Relaxed structures: CuAlO2

Biaxial strain was applied to CuAlO2 in the (11-20) plane. Positive strain is tensile. The atoms and the rest of the lattice relaxed, so that the only stress is the imposed one.

CuAlO2 (P63/mmc), -1.2% biaxial strain in the (11-20) plane, relaxed in r2SCAN (our DFT code):
{"group": "Cmcm", "cell": {"a": 2.864, "b": 4.868, "c": 11.16}, "sites": [["Al", "4a", 0, 0, 0], ["Cu", "4c", 0, 0.3329, 0.75], ["O", "8f", 0, 0.3335, 0.5852]]}

CuAlO2 (P63/mmc), -1.2% biaxial strain in the (11-20) plane, relaxed in PBEsol (our DFT code):
{"group": "Cmcm", "cell": {"a": 2.87, "b": 4.877, "c": 11.132}, "sites": [["Al", "4a", 0, 0, 0], ["Cu", "4c", 0, 0.333, 0.75], ["O", "8f", 0, 0.3337, 0.5856]]}

CuAlO2 (P63/mmc), -1.2% biaxial strain in the (11-20) plane, relaxed in r2SCAN+D3(BJ)-ATM (our DFT code):
{"group": "Cmcm", "cell": {"a": 2.856, "b": 4.854, "c": 11.144}, "sites": [["Al", "4a", 0, 0, 0], ["Cu", "4c", 0, 0.333, 0.75], ["O", "8f", 0, 0.3335, 0.5853]]}

CuAlO2 (P63/mmc), -1.2% biaxial strain in the (11-20) plane, relaxed in WC (SIESTA):
{"group": "Cmcm", "cell": {"a": 2.878, "b": 4.891, "c": 11.182}, "sites": [["Al", "4a", 0, 0, 0], ["Cu", "4c", 0, 0.3325, 0.75], ["O", "8f", 0, 0.3338, 0.5856]]}

CuAlO2 (P63/mmc), -2.4% biaxial strain in the (11-20) plane, relaxed in r2SCAN (our DFT code):
{"group": "Cmcm", "cell": {"a": 2.886, "b": 4.809, "c": 11.024}, "sites": [["Al", "4a", 0, 0, 0], ["Cu", "4c", 0, 0.3327, 0.75], ["O", "8f", 0, 0.3339, 0.5851]]}

CuAlO2 (P63/mmc), -2.4% biaxial strain in the (11-20) plane, relaxed in PBEsol (our DFT code):
{"group": "Cmcm", "cell": {"a": 2.894, "b": 4.817, "c": 10.997}, "sites": [["Al", "4a", 0, 0, 0], ["Cu", "4c", 0, 0.3328, 0.75], ["O", "8f", 0, 0.3343, 0.5854]]}

CuAlO2 (P63/mmc), -2.4% biaxial strain in the (11-20) plane, relaxed in r2SCAN+D3(BJ)-ATM (our DFT code):
{"group": "Cmcm", "cell": {"a": 2.878, "b": 4.795, "c": 11.009}, "sites": [["Al", "4a", 0, 0, 0], ["Cu", "4c", 0, 0.3328, 0.75], ["O", "8f", 0, 0.334, 0.5852]]}

CuAlO2 (P63/mmc), -2.4% biaxial strain in the (11-20) plane, relaxed in WC (SIESTA):
{"group": "Cmcm", "cell": {"a": 2.9, "b": 4.831, "c": 11.046}, "sites": [["Al", "4a", 0, 0, 0], ["Cu", "4c", 0, 0.3325, 0.75], ["O", "8f", 0, 0.3346, 0.5854]]}

CuAlO2 (P63/mmc), -3.6% biaxial strain in the (11-20) plane, relaxed in r2SCAN (our DFT code):
{"group": "Cmcm", "cell": {"a": 2.911, "b": 4.75, "c": 10.889}, "sites": [["Al", "4a", 0, 0, 0], ["Cu", "4c", 0, 0.3327, 0.75], ["O", "8f", 0, 0.3347, 0.5849]]}

CuAlO2 (P63/mmc), -3.6% biaxial strain in the (11-20) plane, relaxed in PBEsol (our DFT code):
{"group": "Cmcm", "cell": {"a": 2.92, "b": 4.758, "c": 10.862}, "sites": [["Al", "4a", 0, 0, 0], ["Cu", "4c", 0, 0.3326, 0.75], ["O", "8f", 0, 0.3352, 0.5852]]}

CuAlO2 (P63/mmc), -3.6% biaxial strain in the (11-20) plane, relaxed in r2SCAN+D3(BJ)-ATM (our DFT code):
{"group": "Cmcm", "cell": {"a": 2.902, "b": 4.736, "c": 10.874}, "sites": [["Al", "4a", 0, 0, 0], ["Cu", "4c", 0, 0.3328, 0.75], ["O", "8f", 0, 0.3348, 0.585]]}

CuAlO2 (P63/mmc), -3.6% biaxial strain in the (11-20) plane, relaxed in WC (SIESTA):
{"group": "Cmcm", "cell": {"a": 2.926, "b": 4.772, "c": 10.91}, "sites": [["Al", "4a", 0, 0, 0], ["Cu", "4c", 0, 0.3317, 0.75], ["O", "8f", 0, 0.3356, 0.5851]]}

CuAlO2 (P63/mmc), -3.6% biaxial strain in the (11-20) plane, other dimensions held, relaxed in r2SCAN (our DFT code):
{"group": "Cmcm", "cell": {"a": 2.845, "b": 4.75, "c": 10.889}, "sites": [["Al", "4a", 0, 0, 0], ["Cu", "4c", 0, 0.3331, 0.75], ["O", "8f", 0, 0.3344, 0.5854]]}

CuAlO2 (P63/mmc), -3.6% biaxial strain in the (11-20) plane, other dimensions held, relaxed in PBEsol (our DFT code):
{"group": "Cmcm", "cell": {"a": 2.85, "b": 4.758, "c": 10.862}, "sites": [["Al", "4a", 0, 0, 0], ["Cu", "4c", 0, 0.333, 0.75], ["O", "8f", 0, 0.3347, 0.5856]]}

CuAlO2 (P63/mmc), -3.6% biaxial strain in the (11-20) plane, other dimensions held, relaxed in r2SCAN+D3(BJ)-ATM (our DFT code):
{"group": "Cmcm", "cell": {"a": 2.836, "b": 4.736, "c": 10.874}, "sites": [["Al", "4a", 0, 0, 0], ["Cu", "4c", 0, 0.3332, 0.75], ["O", "8f", 0, 0.3345, 0.5855]]}

CuAlO2 (P63/mmc), -3.6% biaxial strain in the (11-20) plane, other dimensions held, relaxed in WC (SIESTA):
{"group": "Cmcm", "cell": {"a": 2.858, "b": 4.772, "c": 10.91}, "sites": [["Al", "4a", 0, 0, 0], ["Cu", "4c", 0, 0.3326, 0.75], ["O", "8f", 0, 0.335, 0.5856]]}
